Relaxed structures: Al4B4Sb5As3

In Al4B4Sb5As3, every B atom was replaced by Ga or In. Each began in the structure of Al4B4Sb5As3, and the atoms and the lattice relaxed within its symmetry.

Al4B4Sb5As3 (P3m1), relaxed in LDA (SIESTA):
{"group": "P3m1", "cell": {"a": 3.852, "c": 26.106}, "sites": [["Al", "1b", "1/3", "2/3", 0.4767], ["Al", "1b", "1/3", "2/3", 0.7499], ["Al", "1c", "2/3", "1/3", 0.6226], ["Al", "1c", "2/3", "1/3", 0.897], ["As", "1b", "1/3", "2/3", 0.1067], ["As", "1c", "2/3", "1/3", 0.442], ["As", "1c", "2/3", "1/3", 0.7157], ["B", "1b", "1/3", "2/3", 0.0261], ["B", "1b", "1/3", "2/3", 0.2453], ["B", "1c", "2/3", "1/3", 0.1304], ["B", "1c", "2/3", "1/3", 0.3612], ["Sb", "1b", "1/3", "2/3", 0.3328], ["Sb", "1b", "1/3", "2/3", 0.577], ["Sb", "1b", "1/3", "2/3", 0.8504], ["Sb", "1c", "2/3", "1/3", 0.2178], ["Sb", "1c", "2/3", "1/3", 0.9984]]}

Al4Ga4Sb5As3 (P3m1), relaxed in LDA (SIESTA):
{"group": "P3m1", "cell": {"a": 4.187, "c": 27.602}, "sites": [["Al", "1b", "1/3", "2/3", 0.4963], ["Al", "1b", "1/3", "2/3", 0.7437], ["Al", "1c", "2/3", "1/3", 0.6279], ["Al", "1c", "2/3", "1/3", 0.8751], ["As", "1b", "1/3", "2/3", 0.0946], ["As", "1c", "2/3", "1/3", 0.4699], ["As", "1c", "2/3", "1/3", 0.7172], ["Ga", "1b", "1/3", "2/3", 0.0056], ["Ga", "1b", "1/3", "2/3", 0.251], ["Ga", "1c", "2/3", "1/3", 0.1211], ["Ga", "1c", "2/3", "1/3", 0.3807], ["Sb", "1b", "1/3", "2/3", 0.3463], ["Sb", "1b", "1/3", "2/3", 0.5925], ["Sb", "1b", "1/3", "2/3", 0.84], ["Sb", "1c", "2/3", "1/3", 0.217], ["Sb", "1c", "2/3", "1/3", 0.9711]]}

Al4In4Sb5As3 (P3m1), relaxed in LDA (SIESTA):
{"group": "P3m1", "cell": {"a": 4.327, "c": 28.592}, "sites": [["Al", "1b", "1/3", "2/3", 0.506], ["Al", "1b", "1/3", "2/3", 0.7409], ["Al", "1c", "2/3", "1/3", 0.6307], ["Al", "1c", "2/3", "1/3", 0.8652], ["As", "1b", "1/3", "2/3", 0.0883], ["As", "1c", "2/3", "1/3", 0.4829], ["As", "1c", "2/3", "1/3", 0.7172], ["In", "1b", "1/3", "2/3", 0.2547], ["In", "1b", "1/3", "2/3", 0.9965], ["In", "1c", "2/3", "1/3", 0.1177], ["In", "1c", "2/3", "1/3", 0.3909], ["Sb", "1b", "1/3", "2/3", 0.3519], ["Sb", "1b", "1/3", "2/3", 0.5992], ["Sb", "1b", "1/3", "2/3", 0.8342], ["Sb", "1c", "2/3", "1/3", 0.2159], ["Sb", "1c", "2/3", "1/3", 0.9579]]}
